Crystal record: TaNbS4 (P2/m)

The starting structure is that of TaS2 (P-3m1), with half of the Ta replaced by Nb in one ordered arrangement.

PBE+D3(BJ): plane-wave DFT (GPAW), gave the structure

Computing times, on virtual CPUs of a shared server
Method | k-points | One run
PBE+D3(BJ) (GPAW) | 7×12×7 | 2.5 min on 4 CPUs
One run is the wall time to compute the 6-atom cell from scratch, at fixed geometry with those k-points, plus any analysis of its bands, orbitals and charges, which differs between methods.

The density of states is a broadened average over interpolated bands, and can be 20% or more from the value at the Fermi level itself. The formation energy's elemental references include the S8 molecule. The k-mesh alone can make changes of about 3% in the density of states, so its trend here is hardly resolved.

Method | Formation energy (eV/atom) | Volume per atom (Å³) | Density of states at E_F (states/eV per atom)
PBE+D3(BJ) | −1.169 | 18.33 | 0.51

It has no band gap in PBE+D3(BJ), and the states at the Fermi level are mainly Nb d, Ta d and S p.

A sample of this composition has been made, with a cell that fits R3m (Hotje et al., 2005).

The crystal is monoclinic (P2/m). Its primitive cell in extended XYZ format, in Å:
6
Lattice="5.7571 0 0.0035 0 3.3232 0 0.0037 0 5.7481" pbc="T T T"
S 1.916 0 4.198
S 0.953 1.662 1.55
S 4.807 1.662 4.202
S 3.845 0 1.554
Nb 2.879 1.662 0.002
Ta 0 0 0